Trigonal Ga4B3N6Sb from first principles

This crystal was derived from Al4B3N6P (R3m; itself made from AlN by substitution) by replacing Al by Ga, then replacing P by Sb.

The geometry is from r2SCAN (VASP, 520 eV cutoff) under symmetry constraints. Values from the machine-learned potential PET-OMat-S follow a separate relaxation.

Computing times, on virtual CPUs of a shared Intel Xeon server
Method | k-points | One run
r2SCAN (VASP) | 13×13×13 | 4.5 min on 16 CPUs
MGGAC (VASP) | 13×13×13 | 5.2 min on 12 CPUs
PET-OMat-S | n/a | under 1 s on 1 CPU
One run is the wall time to compute the 14-atom cell from scratch, at fixed geometry with those k-points, plus any analysis of its bands, orbitals and charges, which differs between methods.

A machine-learned potential finds that this structure, once disturbed, distorts and gains at least 137 meV per atom. The density of states is a broadened average over interpolated bands, and can be 20% or more from the value at the Fermi level itself.

Method | Formation energy (eV/atom) | Volume per atom (Å³) | Density of states within 0.4 eV of E_F (states/eV per atom)
r2SCAN | −0.246 | 10.74 | 0.08
PET-OMat-S | −0.163 | 10.94 | n/a

It has no band gap in r2SCAN.

At 0 K, PET-OMat-S finds it unstable against strain.

The crystal is trigonal (R3m). Its primitive cell in extended XYZ format, in Å:
14
Lattice="-3.1038 0 0 1.5519 -2.6879 0 1.5519 0.896 18.0259" pbc="T T T"
B 1.552 -0.896 13.404
B 0 0 7.352
B -1.552 -0.896 5.319
N 0 0 17.543
N 1.552 -0.896 14.905
N 0 0 8.847
N -1.552 -0.896 6.822
N 0 -1.792 4.81
N 0 0 2.156
Ga 0 0 0.24
Ga 0 0 15.629
Ga 0 -1.792 9.574
Ga 0 -1.792 2.875
Sb 0 -1.792 12.201